Relaxed structures: TaNbC2

In TaNbC2, one Ta atom in 7 was replaced by V or Mn. All runs used one cell of 28 atoms, in which the atoms and the lattice relaxed.

V substituting for Ta in TaNbC2 (R-3m), 1 in 7, relaxed in r2SCAN:
{"group": "R-3", "cell": {"a": 8.337, "c": 15.451}, "sites": [["C", "6c", 0, 0, 0.2525], ["C", "18f", 0.0467, 0.2369, 0.9185], ["C", "18f", 0.0481, 0.2375, 0.4155], ["Nb", "3b", 0, 0, 0.5], ["Nb", "18f", 0.0486, 0.2323, 0.1637], ["Ta", "18f", 0.0514, 0.2441, 0.668], ["V", "3a", 0, 0, 0]]}

V substituting for Ta in TaNbC2 (R-3m), 1 in 7, relaxed in PBEsol:
{"group": "R-3", "cell": {"a": 8.284, "c": 15.349}, "sites": [["C", "6c", 0, 0, 0.2481], ["C", "18f", 0.0462, 0.811, 0.4185], ["C", "18f", 0.0483, 0.8104, 0.9156], ["Nb", "3a", 0, 0, 0], ["Nb", "18f", 0.0478, 0.8136, 0.6647], ["Ta", "18f", 0.0507, 0.8079, 0.1675], ["V", "3b", 0, 0, 0.5]]}

Mn substituting for Ta in TaNbC2 (R-3m), 1 in 7, spin-polarized, relaxed in r2SCAN:
{"group": "R-3", "cell": {"a": 8.348, "c": 15.482}, "sites": [["C", "6c", 0, 0, 0.2512], ["C", "18f", 0.0479, 0.238, 0.4156], ["C", "18f", 0.0481, 0.2374, 0.9187], ["Mn", "3a", 0, 0, 0], ["Nb", "3b", 0, 0, 0.5], ["Nb", "18f", 0.0522, 0.2352, 0.1641], ["Ta", "18f", 0.0504, 0.2406, 0.6674]]}

Mn substituting for Ta in TaNbC2 (R-3m), 1 in 7, spin-polarized, relaxed in PBEsol:
{"group": "R-3", "cell": {"a": 8.282, "c": 15.345}, "sites": [["C", "6c", 0, 0, 0.2509], ["C", "18f", 0.0463, 0.2329, 0.9194], ["C", "18f", 0.0482, 0.2384, 0.4158], ["Mn", "3a", 0, 0, 0], ["Nb", "3b", 0, 0, 0.5], ["Nb", "18f", 0.051, 0.2355, 0.1647], ["Ta", "18f", 0.0502, 0.2404, 0.6673]]}
